Relaxed structures: In2BAs3

Films of In2BAs3 with (11-20) faces were cut to different thicknesses. Each has the bulk's composition, and bare surfaces. Indices refer to the conventional cell of the ordered crystal (P3m1). The in-plane lattice was held at the bulk's, and all atoms relaxed.

The (11-20) surface of In2BAs3 (P3m1), 4.1 Å film, relaxed in PBE (GPAW):
12
Lattice="10.1509 0 0 0 7.033 0 0 0 15.034" pbc="T T F"
As 9.954 3.833 6.02
As 6.265 1.117 6.151
As 3.651 6.147 6.949
In 7.549 3.253 7.057
B 4.518 1.027 7.22
In 1.053 5.722 7.404
In 1.053 2.206 7.63
B 4.518 4.543 7.814
In 7.549 6.769 7.977
As 3.651 2.631 8.085
As 6.265 4.633 8.883
As 9.954 0.317 9.014

The (11-20) surface of In2BAs3 (P3m1), 6.1 Å film, relaxed in PBE (GPAW):
18
Lattice="10.1509 0 0 0 7.033 0 0 0 17.0679" pbc="T T F"
As 0.036 3.326 6.012
As 6.162 1.069 6.229
In 7.591 3.226 6.647
In 0.95 5.628 6.79
As 3.604 6.194 7.267
B 4.658 1.068 7.654
As 9.948 0.192 8.534
In 7.277 0.27 8.534
In 0.872 2.644 8.534
As 3.578 2.702 8.534
B 4.466 4.671 8.534
As 6.525 4.76 8.534
B 4.658 1.068 9.414
As 3.604 6.194 9.801
In 0.95 5.628 10.278
In 7.591 3.226 10.421
As 6.162 1.069 10.839
As 0.036 3.326 11.056

The (11-20) surface of In2BAs3 (P3m1), 8.1 Å film, relaxed in PBE (GPAW):
24
Lattice="10.1509 0 0 0 7.033 0 0 0 19.1019" pbc="T T F"
As 0.008 3.452 5.945
As 6.105 1.09 6.1
In 7.562 3.271 6.697
In 1.175 5.613 6.913
As 3.839 6.026 6.903
B 4.453 1.018 7.301
In 7.357 0.114 8.29
In 0.927 2.478 8.286
As 10.011 0.099 8.577
As 3.671 2.419 8.64
As 6.4 4.733 8.597
B 4.323 4.853 8.661
B 4.323 1.337 10.441
As 6.4 1.217 10.505
As 10.011 3.615 10.525
As 3.671 5.935 10.462
In 7.357 3.631 10.812
In 0.927 5.994 10.816
B 4.453 4.535 11.801
In 1.175 2.096 12.189
As 3.839 2.509 12.198
In 7.562 6.787 12.405
As 6.105 4.607 13.002
As 0.008 6.969 13.157
